Relaxed structures: YScN2

The amount of Ti in YScN2 was varied, by putting it in place of one Y atom in cells of 32 and 16 atoms. In each cell the atoms and the lattice relaxed.

Ti substituting for Y in YScN2 (C2/m), 12.5% Ti, relaxed in PBE (Quantum ESPRESSO):
32
Lattice="-5.4816 -4.9592 0.0021 -4.4812 1.6513 -5.6561 0.9952 -6.6082 -5.6565" pbc="T T T"
Y -4.986 -6.629 -10.577
N -6.428 -8.374 -9.86
Sc -7.988 -6.585 -9.158
Sc -2.422 -4.966 -9.183
N -3.987 -6.61 -8.482
N -3.99 -3.29 -8.48
Sc -5.499 -8.262 -7.829
Sc -5.513 -4.926 -7.801
N -6.924 -6.612 -7.171
N -1.439 -4.954 -7.174
N -6.909 -3.312 -7.132
Y -3.007 -6.604 -6.389
Y -8.44 -4.939 -6.367
Y -3.002 -3.303 -6.384
N -4.473 -8.261 -5.658
N -4.588 -4.823 -5.575
N -4.589 -1.79 -5.56
Y -5.987 -6.582 -4.921
Y -0.487 -4.956 -4.94
Ti -5.833 -3.278 -4.842
N -7.474 -4.909 -4.167
N -2.07 -6.602 -4.148
N -2.056 -3.301 -4.135
Sc -3.479 -4.955 -3.514
Sc -3.478 -1.655 -3.509
N -5.038 -3.303 -2.981
N -4.977 -6.625 -2.817
Sc -6.499 -4.968 -2.163
Sc -1.035 -3.334 -2.147
N -2.453 -1.649 -1.515
Y -3.958 -3.329 -0.713
N -5.474 -4.97 -0.019

Ti substituting for Y in YScN2 (C2/m), 25% Ti, relaxed in PBE (Quantum ESPRESSO):
16
Lattice="5.4188 1.6346 0.0025 -0.003 6.5485 0.0016 -0.9847 3.2761 5.6067" pbc="T T T"
N 5.338 5.015 0.079
N 5.325 8.076 0.068
Y 3.923 3.267 0.722
Ti 4.043 6.541 0.796
N 2.498 5.002 1.465
N 2.461 8.111 1.452
Sc 0.96 3.268 2.119
Sc 1.029 6.547 2.109
N 4.881 6.539 2.675
N -0.483 1.651 2.803
Sc 3.411 4.892 3.472
Sc 3.423 8.21 3.469
N 2.038 3.287 4.141
N 2.01 6.531 4.115
Y 0.486 4.892 4.888
Y 0.509 8.204 4.909
